Relaxed structures: MgCd2SeTe2

One point defect at a time was put into MgCd2SeTe2: Mg vacancy (next to 3 Se and 1 Te); Te vacancy (site 1 of 4); H interstitial. The perfect cell has 36 atoms. Its lattice was held, and the atoms relaxed.

A neutral Mg vacancy (next to 3 Se and 1 Te) in MgCd2SeTe2 (P3m1), 36-atom cell, relaxed in r2SCAN:
{"group": "P31m", "cell": {"a": 7.807, "c": 22.071}, "sites": [["Cd", "1a", 0, 0, 0.1689], ["Cd", "2b", "1/3", "2/3", 0.168], ["Cd", "3c", 0, 0.3354, 0.347], ["Cd", "3c", 0, 0.667, 0.9893], ["Cd", "3c", 0, 0.6834, 0.5032], ["Mg", "2b", "1/3", "2/3", 0.6749], ["Mg", "3c", 0, 0.3315, 0.8142], ["Se", "3c", 0, 0.361, 0.7013], ["Se", "3c", 0, 0.6699, 0.3813], ["Te", "1a", 0, 0, 0.0407], ["Te", "1a", 0, 0, 0.5636], ["Te", "2b", "1/3", "2/3", 0.0402], ["Te", "2b", "1/3", "2/3", 0.5442], ["Te", "3c", 0, 0.3341, 0.2169], ["Te", "3c", 0, 0.6668, 0.8631]]}

A neutral Mg vacancy (next to 3 Se and 1 Te) in MgCd2SeTe2 (P3m1), 36-atom cell, relaxed in PBEsol:
{"group": "P31m", "cell": {"a": 7.755, "c": 21.859}, "sites": [["Cd", "1a", 0, 0, 0.8309], ["Cd", "2b", "1/3", "2/3", 0.8317], ["Cd", "3c", 0, 0.3148, 0.4959], ["Cd", "3c", 0, 0.3331, 0.0102], ["Cd", "3c", 0, 0.6645, 0.6526], ["Mg", "2b", "1/3", "2/3", 0.3242], ["Mg", "3c", 0, 0.6699, 0.1871], ["Se", "3c", 0, 0.3299, 0.6182], ["Se", "3c", 0, 0.6514, 0.3016], ["Te", "1a", 0, 0, 0.4339], ["Te", "1a", 0, 0, 0.9593], ["Te", "2b", "1/3", "2/3", 0.456], ["Te", "2b", "1/3", "2/3", 0.9597], ["Te", "3c", 0, 0.3346, 0.1367], ["Te", "3c", 0, 0.6659, 0.783]]}

A neutral Te vacancy (site 1 of 4) in MgCd2SeTe2 (P3m1), 36-atom cell, relaxed in r2SCAN:
{"group": "P31m", "cell": {"a": 7.807, "c": 22.071}, "sites": [["Cd", "1a", 0, 0, 0.5007], ["Cd", "1a", 0, 0, 0.9427], ["Cd", "2b", "1/3", "2/3", 0.003], ["Cd", "2b", "1/3", "2/3", 0.5001], ["Cd", "3c", 0, 0.3236, 0.1609], ["Cd", "3c", 0, 0.6664, 0.3408], ["Mg", "3c", 0, 0.3353, 0.6786], ["Mg", "3c", 0, 0.6804, 0.831], ["Se", "1a", 0, 0, 0.3795], ["Se", "2b", "1/3", "2/3", 0.3794], ["Se", "3c", 0, 0.6744, 0.7134], ["Te", "2b", "1/3", "2/3", 0.87], ["Te", "3c", 0, 0.303, 0.0317], ["Te", "3c", 0, 0.3343, 0.5509], ["Te", "3c", 0, 0.6602, 0.2113]]}

A neutral Te vacancy (site 1 of 4) in MgCd2SeTe2 (P3m1), 36-atom cell, relaxed in PBEsol:
{"group": "P31m", "cell": {"a": 7.755, "c": 21.859}, "sites": [["Cd", "1a", 0, 0, 0.0544], ["Cd", "1a", 0, 0, 0.4994], ["Cd", "2b", "1/3", "2/3", 0.5003], ["Cd", "2b", "1/3", "2/3", 0.9984], ["Cd", "3c", 0, 0.3336, 0.6594], ["Cd", "3c", 0, 0.6772, 0.8392], ["Mg", "3c", 0, 0.3095, 0.1669], ["Mg", "3c", 0, 0.6638, 0.3208], ["Se", "1a", 0, 0, 0.6213], ["Se", "2b", "1/3", "2/3", 0.6214], ["Se", "3c", 0, 0.325, 0.2859], ["Te", "2b", "1/3", "2/3", 0.1299], ["Te", "3c", 0, 0.3405, 0.7894], ["Te", "3c", 0, 0.6655, 0.4499], ["Te", "3c", 0, 0.6972, 0.9687]]}

A neutral H interstitial in MgCd2SeTe2 (P3m1), 36-atom cell, spin-polarized, relaxed in r2SCAN:
37
Lattice="0 7.8074 0 -6.7614 3.9037 0 0 0 22.0712" pbc="T T T"
Cd -2.263 3.892 0.172
Cd -4.522 7.805 0.172
Cd -0.023 7.794 0.174
Te -6.731 3.921 2.996
Te -2.232 3.918 2.996
Te -4.484 7.82 2.996
Mg -2.22 6.526 3.939
Mg -4.48 2.613 3.952
Mg -6.739 6.525 3.952
Se -4.461 2.627 6.522
Se -6.717 6.534 6.522
Se -2.193 6.541 6.505
Mg -4.444 5.242 7.13
Mg -2.207 1.329 7.183
Mg -6.714 9.136 7.183
Te -4.381 5.278 9.902
Te -2.194 1.332 9.978
Te -6.705 9.145 9.978
Cd -6.637 3.976 10.88
Cd -2.195 3.931 11.021
Cd -4.455 7.845 11.021
Se -6.231 4.21 13.513
Se -2.236 3.835 13.664
Se -4.558 7.857 13.664
H -0.852 7.316 13.951
Cd -4.369 2.533 14.544
Cd -2.485 6.373 14.514
Cd -6.752 6.662 14.544
Te -0.059 2.552 17.352
Te -2.327 6.464 17.36
Te -4.581 10.384 17.352
Cd -4.561 5.174 18.419
Cd -0.074 5.155 18.38
Cd -2.335 9.069 18.38
Te -4.528 5.193 21.231
Te -0.016 5.195 21.201
Te -2.27 9.1 21.201

A neutral H interstitial in MgCd2SeTe2 (P3m1), 36-atom cell, spin-polarized, relaxed in PBEsol:
37
Lattice="0 7.755 0 -6.716 3.8775 0 0 0 21.8591" pbc="T T T"
Cd -2.247 3.867 0.151
Cd -0.019 7.744 0.153
Cd -4.49 7.753 0.151
Te -6.686 3.895 2.945
Te -2.219 3.891 2.945
Te -4.456 7.766 2.945
Mg -4.452 2.593 3.909
Mg -6.696 6.48 3.909
Mg -2.205 6.482 3.894
Se -4.432 2.608 6.475
Se -6.673 6.49 6.475
Se -2.178 6.497 6.455
Mg -2.193 1.319 7.114
Mg -4.416 5.206 7.057
Mg -6.67 9.074 7.114
Te -4.355 5.24 9.823
Te -2.182 1.322 9.901
Te -6.662 9.081 9.901
Cd -6.596 3.947 10.781
Cd -2.183 3.904 10.916
Cd -4.427 7.79 10.916
Se -6.193 4.18 13.394
Se -2.229 3.812 13.539
Se -4.529 7.796 13.539
H -0.843 7.268 13.841
Cd -4.342 2.508 14.409
Cd -2.485 6.32 14.385
Cd -6.715 6.618 14.409
Te -0.051 2.539 17.19
Te -2.297 6.429 17.196
Te -4.543 10.319 17.19
Cd -4.519 5.146 18.233
Cd -0.063 5.122 18.2
Cd -2.312 9.016 18.2
Te -4.495 5.16 21.017
Te -0.014 5.162 20.991
Te -2.252 9.04 20.991
